Relaxed structures from a DFT study of interstitial Na in Y3Al5O12 (Ia-3d)

They can include metastable forms and reference structures, such as a clean host or a free molecule. Learned potentials proposed many of the starting structures, and made any amorphous part.

A periodic cell (Al20NaO48Y12, charge +1), relaxed in r2SCAN:
81
Lattice="6.0052 6.0052 -6.0052 6.0052 6.0052 6.0052 6.0052 -6.0052 -6.0052" pbc="T T T"
O 11.707 0.554 -10.305
Al 10.97 -0.946 -9.703
O 13.231 2.407 -8.647
Na 10.987 1.222 -8.446
O 9.013 1.372 -8.232
Al 12.1 3.124 -7.484
O 8.318 3.514 -7.189
O 7.764 -0.422 -6.584
O 6.638 -4.171 -6.392
O 11.502 1.805 -6.424
O 12.653 4.28 -6.337
Al 6.08 -5.921 -6.062
Y 14.923 4.511 -6.052
Al 9.034 -1.491 -6.046
Y 8.955 1.517 -6.04
Al 9.043 4.539 -5.982
O 6.635 1.751 -5.703
O 10.258 -0.336 -5.492
O 7.843 5.692 -5.397
O 13.801 6.424 -5.402
O 5.415 4.25 -5.345
O 8.437 -2.612 -4.799
O 14.378 2.597 -4.815
O 9.656 3.364 -4.809
Y 6.046 -2.933 -4.539
Al 6.124 2.838 -4.491
Y 12.005 3.01 -4.494
O 6.353 -0.597 -4.212
O 12.373 0.595 -4.207
O 11.659 5.416 -4.23
O 15.297 4.728 -3.705
O 8.635 1.209 -3.611
O 9.434 7.256 -3.597
O 4.82 2.466 -3.373
O 7.293 3.555 -3.406
O 13.146 8.517 -3.399
Al 9.028 -2.98 -3.019
Y 4.493 -0.015 -2.977
Al 7.503 0.006 -3.01
Y 10.489 0.012 -3.008
Al 9.054 2.993 -3.005
Al 14.959 2.966 -3.013
Y 7.634 6.018 -3.017
Al 10.563 6.022 -3.011
Y 13.574 6.019 -2.989
O 13.214 3.596 -2.651
O 4.807 -2.42 -2.601
O 10.804 2.379 -2.635
O 8.605 -1.218 -2.397
O 2.64 1.206 -2.404
O 9.425 4.794 -2.423
O 5.691 5.203 -2.045
O 6.378 0.615 -1.795
O 11.663 6.628 -1.791
Y 6.072 2.961 -1.488
Al 12.007 3.022 -1.518
Y 12.02 9.017 -1.533
O 3.603 3.368 -1.252
O 8.455 2.64 -1.2
O 9.636 8.671 -1.208
O 4.256 -0.351 -0.605
O 10.242 0.335 -0.586
O 7.803 6.36 -0.643
O 11.381 4.221 -0.383
Al 6.018 0.051 0.031
Y 3.044 1.53 -0.012
Al 9.052 1.506 0.032
Y 9.027 4.502 0.013
Al 6.046 6.012 0.027
Al 12.009 5.984 -0.036
Al 9.02 7.503 -0.019
O 6.601 4.245 0.331
O 5.388 1.822 0.367
O 10.236 6.386 0.601
O 9.637 2.634 1.264
Al 5.95 3.07 1.477
O 8.639 4.809 2.387
O 4.763 3.683 2.626
Al 8.899 3.053 3.035
Al 7.501 6.004 3.013
O 6.359 5.407 4.237

A periodic cell (Al20NaO48Y12, charge -1), relaxed in r2SCAN:
81
Lattice="6.0052 6.0052 -6.0052 6.0052 6.0052 6.0052 6.0052 -6.0052 -6.0052" pbc="T T T"
O 11.65 0.509 -10.205
Al 10.495 -0.01 -9.006
O 13.192 2.49 -8.665
O 9.367 1.21 -8.402
Al 11.994 2.999 -7.507
O 8.371 3.359 -7.213
O 7.783 -0.373 -6.625
O 6.507 -4.197 -6.359
O 11.393 1.779 -6.378
O 12.633 4.196 -6.372
Al 9.005 -1.502 -6.024
Al 11.977 -0.017 -5.98
Y 8.999 1.495 -6.01
Al 9.009 4.491 -6.014
Y 15.005 4.495 -6.011
Al 12.042 5.97 -6.022
O 6.616 1.782 -5.657
O 7.812 5.653 -5.495
O 10.202 -0.368 -5.387
O 13.793 6.355 -5.392
O 8.495 -2.66 -4.826
O 14.387 2.635 -4.801
O 9.61 3.362 -4.795
Y 5.75 -2.761 -4.509
Al 5.999 2.989 -4.532
Y 12.007 2.992 -4.513
O 6.403 -0.576 -4.253
O 12.361 0.609 -4.225
O 11.637 5.386 -4.227
O 8.643 1.204 -3.63
O 15.367 4.797 -3.639
O 9.348 7.184 -3.519
O 4.768 2.418 -3.434
O 7.237 3.559 -3.415
O 13.217 8.382 -3.367
Y 4.498 0.018 -3.032
Al 7.52 -0.007 -3.014
Y 10.501 -0.006 -3.011
Al 9.028 2.956 -3.002
Al 15.014 3.021 -3.048
Al 10.508 5.987 -3.006
Y 13.506 6.001 -3.013
Al 14.97 9.01 -2.983
Y 7.498 5.742 -2.769
O 10.804 2.366 -2.65
O 4.722 -2.395 -2.569
O 13.22 3.607 -2.645
O 8.654 -1.214 -2.414
O 2.588 1.234 -2.442
O 9.44 4.72 -2.396
O 6.422 0.566 -1.783
O 11.641 6.625 -1.809
O 5.558 5.381 -1.739
Y 6.021 2.966 -1.51
Al 12 3.004 -1.516
Y 12.005 9.002 -1.511
O 3.612 3.437 -1.285
O 8.428 2.573 -1.235
O 9.597 8.651 -1.214
O 4.271 -0.45 -0.623
O 10.207 0.341 -0.603
O 7.759 6.4 -0.581
O 11.386 4.269 -0.448
Y 3.253 1.492 -0.259
Al 11.985 -0.021 -0.023
Al 8.997 1.473 -0.004
Y 8.974 4.496 0.017
Al 11.993 6.034 -0.035
Al 8.996 7.518 -0.007
O 11.409 10.206 0.342
O 5.432 1.754 0.398
O 6.574 4.221 0.411
O 10.226 6.419 0.568
O 9.57 2.591 1.233
Na 1.498 1.497 1.492
Al 6.004 2.993 1.513
O 8.577 4.769 2.418
O 4.794 3.591 2.646
Al 3.015 3.013 3.014
Al 7.479 6 2.991
O 6.348 5.405 4.203

A periodic cell (Al20NaO48Y12, atomic moments summing to 0.7 μB), relaxed in r2SCAN:
81
Lattice="6.0052 6.0052 -6.0052 6.0052 6.0052 6.0052 6.0052 -6.0052 -6.0052" pbc="T T T"
O 11.655 0.515 -10.203
Al 10.496 -0.013 -9.007
O 13.191 2.476 -8.668
O 9.369 1.21 -8.407
Al 11.994 3.001 -7.508
O 8.377 3.359 -7.217
O 7.783 -0.376 -6.622
O 6.519 -4.197 -6.359
O 11.396 1.778 -6.382
O 12.628 4.2 -6.374
Al 9.006 -1.504 -6.024
Al 11.976 -0.014 -5.982
Y 8.999 1.494 -6.01
Al 9.01 4.491 -6.017
Y 15.006 4.495 -6.013
Al 12.039 5.969 -6.018
O 6.611 1.78 -5.649
O 7.815 5.652 -5.487
O 10.205 -0.37 -5.392
O 13.792 6.363 -5.399
O 8.481 -2.662 -4.826
O 14.392 2.629 -4.799
O 9.609 3.364 -4.795
Na 7.499 -4.508 -4.511
Y 5.773 -2.783 -4.51
Al 6 2.993 -4.526
Y 12.006 2.991 -4.512
O 6.382 -0.588 -4.244
O 12.369 0.604 -4.227
O 11.634 5.389 -4.228
O 8.636 1.206 -3.624
O 15.368 4.792 -3.634
O 9.346 7.183 -3.532
O 4.78 2.406 -3.41
O 7.23 3.573 -3.394
O 13.218 8.388 -3.375
Y 4.498 0.021 -3.035
Al 7.514 -0.008 -3.014
Y 10.503 -0.007 -3.012
Al 9.029 2.96 -3.004
Al 15.011 3.022 -3.045
Al 10.507 5.987 -3.006
Y 13.505 6 -3.013
Al 14.973 9.006 -2.982
Y 7.499 5.768 -2.791
O 4.733 -2.385 -2.588
O 10.799 2.371 -2.648
O 13.22 3.604 -2.642
O 8.648 -1.214 -2.412
O 2.61 1.226 -2.43
O 9.421 4.732 -2.385
O 6.399 0.579 -1.793
O 11.639 6.62 -1.806
O 5.578 5.372 -1.748
Y 6.022 2.965 -1.511
Al 11.998 3.004 -1.515
Y 12.004 9.001 -1.508
O 3.621 3.417 -1.273
O 8.414 2.598 -1.224
O 9.599 8.645 -1.215
O 4.26 -0.43 -0.632
O 10.207 0.347 -0.606
O 7.768 6.379 -0.592
O 11.378 4.259 -0.429
Y 3.225 1.494 -0.234
Al 9 1.481 -0.005
Y 8.974 4.496 0.02
Al 11.997 6.032 -0.036
Al 8.997 7.512 -0.009
O 11.406 10.207 0.347
O 5.419 1.761 0.377
O 6.587 4.211 0.387
O 10.216 6.395 0.58
O 9.582 2.612 1.226
Al 6 2.993 1.507
O 8.602 4.781 2.406
O 4.793 3.593 2.64
Al 3.016 3.015 3.015
Al 7.485 6 2.993
O 6.353 5.401 4.202
Al 5.979 5.979 5.978

A periodic cell (Al20NaO48Y12, charge +1), relaxed in r2SCAN:
81
Lattice="6.0052 6.0052 -6.0052 6.0052 6.0052 6.0052 6.0052 -6.0052 -6.0052" pbc="T T T"
O 11.637 0.57 -10.242
Al 10.49 -0.033 -9.044
Al 14.988 2.983 -9.004
O 13.2 2.383 -8.654
O 9.357 1.178 -8.442
Al 11.972 3.001 -7.535
O 8.485 3.322 -7.101
O 7.771 -0.421 -6.655
O 11.339 1.771 -6.459
O 6.657 -4.268 -6.368
O 12.6 4.186 -6.38
Al 11.942 -0.017 -6.097
Al 8.979 -1.549 -6.046
Y 8.984 1.42 -6.013
Y 14.992 4.465 -6.021
Al 12.005 5.969 -6.005
O 6.594 1.742 -5.652
Al 9.121 4.392 -5.733
O 10.19 -0.425 -5.453
O 7.823 5.567 -5.384
O 13.782 6.339 -5.403
O 8.398 -2.649 -4.788
O 14.392 2.587 -4.827
O 9.688 3.206 -4.669
Y 5.997 -3.041 -4.525
Al 6.022 2.987 -4.534
Y 11.999 2.968 -4.519
O 12.235 0.659 -4.373
O 6.378 -0.634 -4.252
O 11.614 5.361 -4.212
O 8.603 1.16 -3.589
O 15.367 4.753 -3.637
O 9.362 7.186 -3.597
O 4.79 2.387 -3.411
O 7.235 3.567 -3.387
O 13.23 8.419 -3.353
Y 4.527 0.039 -3.148
Al 7.478 -0.05 -2.995
Y 10.452 -0.046 -3.031
Y 7.485 5.973 -2.997
Al 10.498 5.967 -2.987
Y 13.494 5.963 -3.018
Al 15.028 8.954 -3.022
Al 9.014 2.913 -2.944
O 4.764 -2.373 -2.676
O 13.216 3.57 -2.66
O 10.801 2.31 -2.581
O 2.59 1.19 -2.542
O 8.608 -1.256 -2.386
O 9.365 4.745 -2.403
O 6.315 0.56 -1.808
O 5.608 5.346 -1.829
O 11.633 6.588 -1.799
Na 2.35 -0.676 -1.517
Al 12.032 2.942 -1.504
Y 5.987 2.965 -1.516
Y 11.964 8.939 -1.52
O 8.371 2.581 -1.208
O 3.583 3.29 -1.225
O 9.611 8.61 -1.235
O 10.208 0.324 -0.602
O 7.77 6.34 -0.631
O 4.216 -0.434 -0.495
O 11.411 4.17 -0.387
Al 11.978 -0.009 -0.016
Al 8.999 1.458 0.002
Y 8.996 4.457 -0.042
Al 12.01 5.958 -0.036
Al 8.991 7.475 -0.046
Y 3.058 1.5 0.117
O 11.443 10.204 0.313
O 5.411 1.764 0.377
O 6.594 4.211 0.352
O 10.207 6.336 0.564
O 9.603 2.607 1.199
Al 6.01 2.998 1.497
O 8.59 4.799 2.352
O 4.767 3.572 2.617
Al 7.413 6.099 2.698
Al 8.994 8.98 2.971
O 6.347 5.459 4.065

A periodic cell (Al40NaO96Y24, charge +1), relaxed in r2SCAN:
161
Lattice="0 0 -12.0104 0 12.0104 0 12.0104 0 0" pbc="T T T"
Al 9.034 1.494 -11.986
Y 8.997 4.496 -12.004
O 5.372 1.806 -11.659
O 6.603 4.232 -11.671
O 0.645 7.747 -11.714
O 7.783 0.387 -11.426
O 4.221 5.628 -11.424
O 10.244 6.379 -11.403
O 1.825 11.644 -11.439
O 11.416 10.232 -11.349
O 9.636 2.618 -10.752
O 2.39 3.371 -10.801
O 8.376 8.603 -10.82
O 3.637 9.36 -10.816
Al 5.947 3.047 -10.54
Y 0.023 3.056 -10.54
Al 0.12 8.82 -10.49
Y 6 9.004 -10.512
O 11.702 0.545 -10.311
O 0.363 5.4 -10.225
O 6.368 6.602 -10.235
O 5.651 11.407 -10.244
O 9.278 10.727 -9.712
Al 10.953 11.056 -9.72
O 3.41 1.226 -9.613
O 8.642 4.802 -9.623
O 2.629 7.206 -9.632
O 7.148 2.489 -9.422
O 4.75 3.644 -9.387
O 10.823 8.445 -9.375
O 1.286 9.547 -9.415
Al 4.556 0.006 -9.018
Y 7.564 0.015 -8.989
Al 3.007 3.012 -9.01
Al 8.888 3.043 -8.97
Al 1.505 5.999 -9.008
Y 4.501 6 -9.014
Al 7.493 6.005 -9.014
Y 10.499 5.979 -8.984
Al 3.042 8.986 -9.018
Al 8.948 8.964 -9.012
Y 1.618 11.995 -9.023
O 1.202 2.385 -8.648
O 10.817 3.58 -8.6
O 4.791 8.386 -8.641
O 7.205 9.585 -8.64
Na 10.984 1.213 -8.436
O 2.608 4.78 -8.39
O 8.648 7.204 -8.415
O 3.414 10.792 -8.424
O 9.015 1.364 -8.217
O 11.679 11.188 -8.075
O 5.655 0.611 -7.79
O 6.356 5.429 -7.797
O 0.371 6.608 -7.796
Y 5.999 3.006 -7.52
Al 0.102 3.129 -7.472
Y 0.047 8.971 -7.486
Al 5.995 9.003 -7.503
O 3.587 2.637 -7.222
O 8.32 3.513 -7.189
O 2.416 8.641 -7.223
O 9.602 9.366 -7.249
O 1.771 0.348 -6.635
O 10.241 5.652 -6.593
O 4.219 6.38 -6.61
O 7.76 11.601 -6.567
O 11.507 1.806 -6.414
O 6.62 7.805 -6.37
O 5.374 10.214 -6.376
O 0.654 4.28 -6.32
Al 2.99 1.498 -6.013
Y 8.908 1.532 -6.014
Y 3.028 4.516 -5.981
Al 9.009 4.544 -5.967
Al 0.01 6.037 -5.976
Al 6.011 6.019 -6.006
Al 3.016 7.513 -5.999
Y 9.01 7.527 -6.001
Y 3.025 10.502 -6.003
Al 9.03 10.519 -6.037
Al 5.998 12.001 -6.011
Al 0.037 0.009 -5.933
O 6.593 1.787 -5.634
O 5.404 4.231 -5.637
O 11.415 7.809 -5.623
O 0.595 10.24 -5.646
O 10.256 11.676 -5.476
O 4.203 0.366 -5.412
O 7.798 5.678 -5.366
O 1.795 6.404 -5.381
O 2.387 2.621 -4.792
O 9.628 3.374 -4.791
O 3.605 8.647 -4.784
O 8.441 9.394 -4.794
Al 6 3.011 -4.51
Y 12.001 3.012 -4.498
Al -0.001 9.029 -4.499
Y 6.016 9.018 -4.508
O 0.368 0.599 -4.185
O 11.64 5.407 -4.212
O 5.632 6.628 -4.221
O 6.353 11.403 -4.213
O 8.637 1.211 -3.595
O 3.373 4.79 -3.615
O 9.39 7.236 -3.598
O 2.626 10.793 -3.606
O 4.785 2.399 -3.381
O 7.227 3.6 -3.379
O 1.2 8.42 -3.356
O 10.805 9.643 -3.367
Y 4.503 0.004 -3.006
Al 7.49 0.006 -3.011
Y 10.486 0.008 -3
Al 3.002 3 -3.01
Al 9.011 3.003 -2.997
Y 1.502 6.002 -3.01
Al 4.505 6.009 -3.013
Y 7.507 6.013 -3.007
Al 10.506 6.009 -3.003
Al 3.007 9.01 -3.005
Al 9.018 9.013 -3.018
Al 1.505 11.999 -2.98
O 1.214 3.617 -2.653
O 10.798 2.386 -2.634
O 7.236 8.415 -2.633
O 4.787 9.61 -2.636
O 2.626 1.212 -2.388
O 9.38 4.789 -2.402
O 3.366 7.22 -2.405
O 8.624 10.796 -2.41
O 6.371 0.617 -1.793
O 5.639 5.405 -1.804
O 11.641 6.614 -1.795
O 0.365 11.375 -1.759
Al 0.002 3.02 -1.525
Y 6.013 3.003 -1.517
Y 0.012 9.007 -1.517
Al 6.002 9.002 -1.514
O 8.434 2.63 -1.199
O 3.609 3.371 -1.228
O 9.655 8.661 -1.207
O 2.396 9.377 -1.218
O 10.236 0.322 -0.587
O 1.787 5.614 -0.621
O 7.81 6.371 -0.621
O 4.236 11.642 -0.622
O 0.621 1.817 -0.397
O 11.402 4.219 -0.384
O 5.407 7.787 -0.384
O 6.602 10.225 -0.386
Al 0.066 0.071 -0.06
Y 8.872 10.495 -0.07
Al 6.002 0.022 0.001
Y 3.036 1.507 -0.013
Al 3.007 4.497 -0.012
Al 0.001 5.983 -0.032
Al 6.013 6.007 -0.016
Y 3.039 7.488 -0.033
Al 9.027 7.498 -0.015
Al 3.038 10.501 -0.015

A periodic cell (Al20NaO48Y12, charge +1), relaxed in HSE06:
81
Lattice="6.0052 6.0052 -6.0052 6.0052 6.0052 6.0052 6.0052 -6.0052 -6.0052" pbc="T T T"
O 11.704 0.55 -10.303
Al 10.967 -0.952 -9.712
O 13.225 2.406 -8.649
Na 10.973 1.212 -8.444
O 9.012 1.375 -8.231
Al 12.106 3.131 -7.482
O 8.317 3.513 -7.184
O 7.768 -0.419 -6.581
O 6.637 -4.165 -6.387
O 11.508 1.809 -6.429
O 12.657 4.284 -6.331
Al 6.081 -5.915 -6.057
Al 9.036 -1.492 -6.045
Y 8.95 1.519 -6.041
Al 9.045 4.541 -5.983
Y 14.919 4.511 -6.049
O 6.636 1.751 -5.71
O 10.257 -0.331 -5.493
O 7.848 5.695 -5.397
O 13.804 6.423 -5.403
O 5.419 4.244 -5.343
O 8.434 -2.614 -4.8
O 14.376 2.598 -4.819
O 9.66 3.361 -4.816
Y 6.049 -2.928 -4.536
Al 6.123 2.829 -4.492
Y 12.003 3.012 -4.498
O 6.351 -0.6 -4.211
O 12.371 0.595 -4.193
O 11.665 5.419 -4.228
O 15.296 4.729 -3.707
O 8.643 1.2 -3.612
O 9.428 7.253 -3.592
O 4.823 2.455 -3.372
O 7.299 3.541 -3.414
O 13.137 8.524 -3.399
Al 9.026 -2.978 -3.017
Y 4.498 -0.02 -2.978
Al 7.501 0.006 -3.01
Y 10.49 0.011 -3.001
Al 9.057 2.99 -3.008
Al 14.959 2.963 -3.014
Y 7.63 6.007 -3.021
Al 10.563 6.022 -3.012
Y 13.577 6.02 -2.989
O 13.211 3.595 -2.655
O 4.813 -2.423 -2.602
O 10.809 2.379 -2.639
O 8.609 -1.212 -2.392
O 2.644 1.201 -2.403
O 9.423 4.797 -2.424
O 5.692 5.194 -2.067
O 6.376 0.619 -1.798
O 11.669 6.627 -1.797
Y 6.074 2.974 -1.496
Al 12.008 3.023 -1.518
Y 12.024 9.013 -1.535
O 3.596 3.364 -1.25
O 8.456 2.644 -1.199
O 9.639 8.675 -1.204
O 4.254 -0.345 -0.606
O 10.239 0.333 -0.582
O 7.8 6.357 -0.643
O 11.381 4.215 -0.379
Al 6.016 0.058 0.031
Y 3.047 1.533 -0.009
Al 9.052 1.509 0.031
Y 9.025 4.499 0.014
Al 6.049 6.02 0.049
Al 12.008 5.982 -0.038
Al 9.018 7.503 -0.021
O 6.599 4.251 0.327
O 5.387 1.832 0.36
O 10.229 6.379 0.595
O 9.636 2.64 1.26
Al 5.946 3.077 1.474
O 8.642 4.811 2.391
O 4.764 3.684 2.632
Al 8.895 3.052 3.037
Al 7.502 6.001 3.021
O 6.354 5.406 4.243

A periodic cell (Al20NaO48Y12, net moment 1 μB), relaxed in HSE06:
81
Lattice="6.0052 6.0052 -6.0052 6.0052 6.0052 6.0052 6.0052 -6.0052 -6.0052" pbc="T T T"
O 11.698 0.513 -10.298
Al 10.978 -0.995 -9.701
O 13.221 2.415 -8.646
Na 10.975 1.201 -8.454
O 9.011 1.371 -8.214
Al 12.102 3.11 -7.471
O 8.301 3.513 -7.171
O 7.782 -0.414 -6.604
O 6.628 -4.163 -6.389
O 11.513 1.791 -6.413
O 12.652 4.277 -6.335
Y 14.912 4.512 -6.05
Al 6.077 -5.906 -6.046
Al 9.039 -1.488 -6.045
Y 8.958 1.522 -6.041
Al 9.045 4.544 -5.981
O 6.658 1.758 -5.714
O 10.26 -0.326 -5.486
O 5.419 4.232 -5.369
O 7.847 5.698 -5.397
O 13.789 6.414 -5.419
O 8.458 -2.605 -4.802
O 14.376 2.607 -4.825
O 9.671 3.361 -4.82
Y 5.949 -2.848 -4.527
Al 6.139 2.835 -4.5
Y 12.008 3.02 -4.501
O 6.429 -0.561 -4.239
O 12.371 0.606 -4.187
O 11.671 5.423 -4.228
O 15.294 4.74 -3.717
O 8.666 1.218 -3.601
O 9.429 7.26 -3.593
O 4.831 2.54 -3.378
O 7.311 3.543 -3.419
O 13.128 8.496 -3.389
Y 4.506 -0.112 -3.067
Al 9.011 -2.97 -3.031
Al 7.517 0.029 -3.003
Y 10.498 0.015 -2.998
Al 9.068 3.009 -2.995
Y 7.625 6.015 -3.009
Al 10.566 6.03 -3.015
Y 13.581 6.03 -2.991
Al 14.891 9.047 -2.955
O 13.224 3.592 -2.67
O 10.821 2.385 -2.644
O 4.781 -2.445 -2.536
O 8.617 -1.2 -2.39
O 2.655 1.202 -2.42
O 9.43 4.806 -2.447
O 5.697 5.183 -2.057
O 6.376 0.623 -1.807
O 11.672 6.645 -1.803
Y 6.092 2.973 -1.493
Al 12.027 3.022 -1.527
Y 12.019 9.019 -1.529
O 3.595 3.37 -1.253
O 8.47 2.648 -1.194
O 9.629 8.689 -1.216
O 4.25 -0.346 -0.591
O 10.23 0.33 -0.587
O 7.81 6.357 -0.627
O 11.406 4.248 -0.446
Al 6.003 0.054 0.014
Y 3.036 1.537 -0.021
Al 9.038 1.501 0.027
Al 12.026 5.994 -0.046
Al 9.016 7.517 -0.033
Y 9.112 4.5 0.102
Al 6.066 6.01 0.062
O 6.585 4.245 0.342
O 5.388 1.832 0.362
O 10.263 6.453 0.583
O 9.608 2.57 1.294
Al 5.945 3.071 1.484
O 8.573 4.787 2.415
O 4.768 3.691 2.64
Al 7.493 6.014 3.036
Al 8.966 8.966 2.987
O 6.346 5.419 4.253

A periodic cell (Al20NaO48Y12, charge -1), relaxed in HSE06:
81
Lattice="6.0052 6.0052 -6.0052 6.0052 6.0052 6.0052 6.0052 -6.0052 -6.0052" pbc="T T T"
O 11.655 0.497 -10.201
Al 10.493 -0.011 -9.006
O 13.187 2.496 -8.67
O 9.358 1.204 -8.402
Al 11.994 3 -7.505
O 8.37 3.35 -7.206
O 7.789 -0.366 -6.626
O 6.499 -4.193 -6.358
O 11.392 1.785 -6.371
O 12.635 4.19 -6.364
Al 9.004 -1.501 -6.024
Al 11.975 -0.018 -5.979
Y 9 1.494 -6.011
Al 9.011 4.489 -6.015
Y 15.005 4.496 -6.013
Al 12.043 5.968 -6.022
O 6.617 1.787 -5.663
O 7.818 5.653 -5.503
O 10.196 -0.36 -5.385
O 13.799 6.35 -5.392
O 8.499 -2.664 -4.83
O 14.386 2.642 -4.806
O 9.612 3.352 -4.801
Na 7.498 -4.507 -4.512
Y 5.742 -2.75 -4.509
Al 6.002 2.994 -4.534
Y 12.005 2.992 -4.513
O 6.4 -0.576 -4.25
O 12.355 0.609 -4.22
O 11.645 5.385 -4.22
O 8.65 1.199 -3.631
O 15.359 4.803 -3.641
O 9.342 7.179 -3.514
O 4.773 2.426 -3.438
O 7.236 3.561 -3.412
O 13.213 8.382 -3.361
Y 4.498 0.024 -3.034
Al 7.522 -0.009 -3.016
Y 10.502 -0.008 -3.012
Al 9.03 2.955 -3
Al 15.015 3.023 -3.048
Al 10.509 5.988 -3.006
Y 13.505 5.999 -3.012
Al 14.969 9.011 -2.981
Y 7.5 5.733 -2.762
O 10.81 2.364 -2.658
O 13.213 3.608 -2.653
O 4.727 -2.398 -2.573
O 8.662 -1.21 -2.416
O 2.591 1.233 -2.44
O 9.437 4.724 -2.398
O 6.426 0.558 -1.786
O 11.649 6.627 -1.816
O 5.563 5.385 -1.742
Y 6.021 2.96 -1.51
Al 11.999 3.005 -1.517
Y 12.005 9.001 -1.51
O 3.607 3.433 -1.281
O 8.435 2.573 -1.23
O 9.595 8.66 -1.21
O 4.269 -0.447 -0.619
O 10.202 0.333 -0.603
O 7.761 6.398 -0.583
O 11.39 4.266 -0.444
Y 3.26 1.492 -0.265
Al 11.986 -0.023 -0.025
Al 9.001 1.473 -0.002
Y 8.971 4.497 0.022
Al 11.993 6.036 -0.037
Al 8.994 7.52 -0.01
O 11.409 10.202 0.332
O 5.431 1.755 0.397
O 6.567 4.217 0.413
O 10.223 6.421 0.56
O 9.572 2.595 1.232
Al 6.001 2.991 1.515
O 8.577 4.774 2.425
O 4.798 3.589 2.654
Al 3.013 3.012 3.012
Al 7.478 6.002 2.994
O 6.339 5.404 4.197

A periodic cell (Al20NaO48Y12, net moment 1 μB), relaxed in HSE06:
81
Lattice="6.0052 6.0052 -6.0052 6.0052 6.0052 6.0052 6.0052 -6.0052 -6.0052" pbc="T T T"
O 11.66 0.512 -10.199
Al 10.497 -0.015 -9.007
O 13.186 2.478 -8.673
O 9.365 1.204 -8.408
Al 11.995 3.002 -7.507
O 8.377 3.35 -7.212
O 7.787 -0.37 -6.621
O 6.517 -4.192 -6.357
O 11.397 1.783 -6.376
O 12.629 4.195 -6.367
Al 9.007 -1.501 -6.023
Al 11.976 -0.015 -5.981
Y 8.998 1.491 -6.012
Al 9.01 4.489 -6.018
Y 15.006 4.498 -6.013
Al 12.039 5.968 -6.017
O 6.61 1.786 -5.656
O 7.818 5.653 -5.489
O 10.203 -0.363 -5.39
O 13.797 6.357 -5.399
O 8.482 -2.665 -4.831
O 14.392 2.636 -4.805
O 9.607 3.355 -4.8
Na 7.5 -4.508 -4.514
Y 5.767 -2.774 -4.512
Al 6.001 2.995 -4.527
Y 12.006 2.994 -4.511
O 6.379 -0.589 -4.24
O 12.362 0.603 -4.222
O 11.639 5.389 -4.221
O 8.643 1.202 -3.623
O 15.361 4.797 -3.635
O 9.342 7.179 -3.531
O 4.782 2.412 -3.411
O 7.227 3.576 -3.389
O 13.215 8.388 -3.369
Y 4.495 0.027 -3.031
Al 7.515 -0.008 -3.014
Y 10.503 -0.009 -3.01
Al 9.029 2.96 -3.003
Al 15.01 3.024 -3.045
Al 10.507 5.988 -3.003
Y 13.503 6 -3.012
Al 14.973 9.006 -2.981
Y 7.501 5.762 -2.786
O 10.803 2.37 -2.654
O 4.74 -2.388 -2.595
O 13.214 3.604 -2.648
O 8.654 -1.211 -2.414
O 2.609 1.225 -2.429
O 9.413 4.737 -2.386
O 6.4 0.574 -1.794
O 5.587 5.373 -1.754
O 11.646 6.622 -1.809
Y 6.016 2.955 -1.508
Al 11.996 3.006 -1.515
Y 12.004 9.001 -1.513
O 3.616 3.414 -1.269
O 8.416 2.602 -1.22
O 9.597 8.652 -1.211
O 4.257 -0.428 -0.628
O 10.203 0.342 -0.605
O 7.771 6.376 -0.596
O 11.379 4.255 -0.422
Y 3.235 1.491 -0.245
Al 9 1.48 -0.004
Y 8.974 4.497 0.026
Al 11.997 6.033 -0.036
Al 8.996 7.513 -0.009
O 11.408 10.203 0.339
O 5.417 1.763 0.378
O 6.585 4.207 0.385
O 10.213 6.394 0.577
O 9.586 2.615 1.223
Al 6.001 2.992 1.508
O 8.604 4.783 2.409
O 4.797 3.592 2.645
Al 3.016 3.015 3.014
Al 7.485 6 2.993
O 6.347 5.402 4.197
Al 5.978 5.979 5.976

A periodic cell (Al20NaO48Y12, net moment 1 μB), relaxed in DD-RSH-CAM:
81
Lattice="6.0052 6.0052 -6.0052 6.0052 6.0052 6.0052 6.0052 -6.0052 -6.0052" pbc="T T T"
O 11.68 0.495 -10.192
Al 10.498 -0.018 -9.01
Al 8.981 3.006 -8.978
O 13.182 2.49 -8.691
O 9.365 1.198 -8.425
Al 11.998 3.005 -7.512
O 8.398 3.349 -7.211
O 7.781 -0.362 -6.593
O 11.413 1.79 -6.378
O 12.626 4.191 -6.366
O 6.471 -4.183 -6.34
Al 8.999 -1.501 -6.025
Al 11.966 -0.019 -5.994
Y 8.997 1.494 -6.009
Al 9.01 4.488 -6.011
Y 15.004 4.496 -6.011
Al 12.045 5.961 -6.006
O 6.592 1.791 -5.652
O 7.817 5.648 -5.509
O 10.198 -0.363 -5.412
O 13.805 6.36 -5.4
O 8.501 -2.663 -4.831
O 14.392 2.632 -4.813
O 9.581 3.35 -4.793
Y 5.805 -2.792 -4.497
Al 6.007 3.011 -4.531
Y 12.004 2.993 -4.511
O 6.354 -0.581 -4.223
O 12.358 0.575 -4.235
O 11.637 5.393 -4.207
O 8.64 1.196 -3.604
O 15.36 4.8 -3.633
O 9.329 7.171 -3.485
O 4.772 2.433 -3.446
O 7.212 3.57 -3.366
O 13.227 8.418 -3.364
Al 14.998 3.03 -3.053
Al 7.519 -0.024 -3.018
Y 10.503 -0.008 -3.015
Y 4.505 0.093 -2.96
Al 9.021 2.956 -2.994
Al 10.501 5.984 -2.993
Y 13.506 5.999 -3.012
Al 9.03 9.015 -2.993
Y 7.489 5.777 -2.815
O 10.801 2.387 -2.654
O 4.749 -2.407 -2.609
O 13.2 3.599 -2.644
O 2.583 1.234 -2.458
O 8.665 -1.217 -2.435
O 9.391 4.74 -2.389
O 6.434 0.555 -1.783
O 5.597 5.395 -1.763
O 11.648 6.605 -1.807
Y 5.953 2.895 -1.52
Al 11.985 3.01 -1.506
Y 12.007 9.001 -1.509
O 3.596 3.444 -1.285
O 8.434 2.622 -1.203
O 9.583 8.653 -1.203
O 4.272 -0.459 -0.607
O 10.196 0.34 -0.591
O 7.775 6.354 -0.599
O 11.38 4.253 -0.396
Y 3.265 1.491 -0.28
Al 11.985 -0.022 -0.036
Al 9.005 1.487 0.002
Y 8.956 4.499 0.031
Al 11.988 6.037 -0.028
Al 8.992 7.505 -0.012
O 11.429 10.209 0.329
O 5.446 1.754 0.403
O 6.578 4.196 0.36
O 10.197 6.37 0.561
O 9.591 2.643 1.216
Na 1.534 1.494 1.454
Al 6.014 2.993 1.505
O 8.632 4.795 2.413
O 4.81 3.574 2.645
Al 7.487 5.998 2.979
O 6.347 5.419 4.184
